Computed properties of Na2AsH (I4mm)

The starting structure is a calculated one from the Alexandria database (agm003633660).

How was it computed?
Structure relaxed by r2SCAN in the program VASP. Also run on that structure: the hybrid HSE06 (VASP).

Computing times, on virtual CPUs of a shared Intel Xeon server
Method | k-points | One run
r2SCAN (VASP) | 8×8×8 | 79 s on 1 CPU
mTASK (VASP) | 8×8×8 | 6.6 min on 1 CPU
MS2 (VASP) | 8×8×8 | 81 s on 1 CPU
HSE06 (VASP) | 4×4×4 | 3 min on 1 CPU
RPA@r2SCAN (VASP) | n/a | 29 min on 8 CPUs
One run is the wall time to compute the 4-atom cell from scratch, at fixed geometry with those k-points, plus any analysis of its bands, orbitals and charges, which differs between methods. The RPA's time for a cell covers about twenty starts of its program, on the primitive cell and several k-meshes, which count as one run.

A mobility here is the drift mobility that phonons alone allow, with no impurities, defects or alloy disorder; a Hall mobility can be 0.6 to 2 times that. It is from the Boltzmann equation at the r2SCAN geometry, with bands fitted to a separate HSE06 run and spin–orbit coupling added. The phonons and couplings are PBEsol's, as the program for them takes no meta-GGA. The phonons are adjusted to match the speeds of sound and zone-centre vibrations of r2SCAN (VASP), and PBEsol's permittivity is lowered by a rule tuned to measured ones. In tests with r2SCAN the mobility was 0.7 to 1.2 times the highest measured one for the purest crystals (Si, Ge, GaAs and InP). Across 33 crystals this ratio was typically 1.3, as it was with PBEsol, and between 0.8 and 5 in four cases out of five. A change of under about 10% can be numerical.

Where are the atoms?
The crystal is tetragonal (I4mm). Its primitive cell in POSCAR format:
Na2AsH
1.0
-2.5623 2.5623 3.2805
2.5623 -2.5623 3.2805
2.5623 2.5623 -3.2805
H Na As
1 2 1
Direct
0.5233 0.5233 0
0.5003 0.0003 0.5
0.0003 0.5003 0.5
0.7579 0.7579 0

What does the calculation predict?
Band gap (eV): r2SCAN gives 1.50, HSE06 gives 1.74
Formation energy (eV/atom): r2SCAN gives −0.449
Volume per atom (Å³): r2SCAN gives 21.54
Electron mobility at 300 K (mean over directions), in cm²/(V s): r2SCAN gives 189

In r2SCAN the gap is direct; the valence edge is mainly As p; the conduction edge is mainly As s and Na s. mTASK in the program VASP disagrees on the band gap, giving 3.17 eV. PBEsol in the program Quantum ESPRESSO disagrees on the band gap, giving 0.87 eV.

What is known of its stability?
At 0 K, r2SCAN finds no imaginary vibration at the zone centre. The RPA's numerical error is about 5 meV per atom in a crystal with a clear gap and 15 in one without, or at times three times that, so it doesn't resolve smaller differences. In RPA@r2SCAN (VASP), at the r2SCAN geometry, this crystal's formation energy from the elements is −0.436 eV/atom.